Relaxed structures: Pt2Si

In Pt2Si, every Pt atom was replaced by Ni or Pd. Each began in the structure of Pt2Si, and the atoms and the lattice relaxed within its symmetry.

Pt2Si (P-62m), relaxed in WC (SIESTA):
{"group": "P-62m", "cell": {"a": 6.533, "c": 3.535}, "sites": [["Pt", "3f", 0, 0.2752, 0], ["Pt", "3g", 0, 0.6157, 0.5], ["Si", "1b", 0, 0, 0.5], ["Si", "2c", "1/3", "2/3", 0]]}

Ni2Si (P-62m), relaxed in WC (SIESTA):
{"group": "P-62m", "cell": {"a": 6.442, "c": 2.691}, "sites": [["Ni", "3f", 0, 0.2903, 0], ["Ni", "3g", 0, 0.6265, 0.5], ["Si", "1b", 0, 0, 0.5], ["Si", "2c", "1/3", "2/3", 0]]}

Pd2Si (P-62m), relaxed in WC (SIESTA):
{"group": "P-62m", "cell": {"a": 6.52, "c": 3.42}, "sites": [["Pd", "3f", 0, 0.2655, 0], ["Pd", "3g", 0, 0.6065, 0.5], ["Si", "1b", 0, 0, 0.5], ["Si", "2c", "1/3", "2/3", 0]]}

Ni2Si (P-62m), held on the lattice of Pt2Si, relaxed in PBEsol (VASP):
{"group": "P-62m", "cell": {"a": 6.491, "c": 3.544}, "sites": [["Ni", "3f", 0, 0.2629, 0], ["Ni", "3g", 0, 0.6188, 0.5], ["Si", "1b", 0, 0, 0.5], ["Si", "2c", "1/3", "2/3", 0]]}

Ni2Si (P-62m), held on the lattice of Pt2Si, relaxed in WC (SIESTA):
{"group": "P-62m", "cell": {"a": 6.532, "c": 3.536}, "sites": [["Ni", "3f", 0, 0.262, 0], ["Ni", "3g", 0, 0.6186, 0.5], ["Si", "1b", 0, 0, 0.5], ["Si", "2c", "1/3", "2/3", 0]]}
